Pu2O2Te (P-3m1)

Pu2O2Te was derived from Pu2O2S (P-3m1) by replacing S by Te.

Our DFT code relaxed the cell in PBEsol, with our DFT code's soft PAW datasets, plane waves to 420 eV, Gaussian smearing of 0.1 eV. A copy was also relaxed with the machine-learned potential MACE-MPA-0.

Computing times, on virtual CPUs of a shared AMD EPYC server
Method | k-points | One run
PBEsol (our DFT code) | 11×11×6 | 89 s on 1 CPU
r2SCAN (VASP) | 11×11×6 | not given
TASK (VASP) | 11×11×6 | not given
HSE06 (our DFT code) | 10×10×6 | 2.9 min on 16 CPUs
HSE12s (our DFT code) | 6×6×3 | 44 s on 12 CPUs
MACE-MPA-0 | n/a | under 1 s on 1 CPU
One run is the wall time to compute the 5-atom cell from scratch, at fixed geometry with those k-points, plus any analysis of its bands, orbitals and charges, which differs between methods.

In compounds of U, Np and Pu the orbital moment opposes the spin and is usually the larger, so a spin moment doesn't compare with a measured moment. A false metallic state tends to favour parallel spins. Real UO2, for one, is an antiferromagnet, and NpO2 and PuO2 have no ordered moment. Spin-orbit coupling is strong in a 5f shell, and a method leaves it out unless its name or settings say otherwise. Energies that count from Pu use its fcc form with parallel spins, and not the stable α phase. PBEsol: Without a Hubbard U, the 5f levels lie too near the Fermi level, and PBEsol's volumes for magnetic 5f compounds are typically 4 to 5% below the measured ones. Bulk Pu2O2Te was computed with parallel spins. At its relaxed geometry under PBEsol, the lower of two antiparallel starts ends about 80 meV per magnetic atom higher, and no other order was tried.

The crystal is trigonal (P-3m1). Its primitive cell in JSON:
{"lattice_angstrom": [[0.0, 1.9493, 3.3762], [0.0, 1.9493, -3.3762], [-7.2233, 0.0, 0.0]], "species": ["O", "O", "Te", "Pu", "Pu"], "fractional": [[0.6667, 0.3333, 0.3808], [0.3333, 0.6667, 0.6192], [0.0, 0.0, 0.0], [0.3333, 0.6667, 0.3031], [0.6667, 0.3333, 0.6969]]}

Property | PBEsol | MACE-MPA-0
Formation energy (eV/atom) | −2.617 | −2.673
Spin moment per atom (μB) | 2.00 | n/a
Volume per atom (Å³) | 19.01 | 19.99
Bulk modulus (GPa) | n/a | 91

At 0 K, PBEsol finds no imaginary vibration at the zone centre.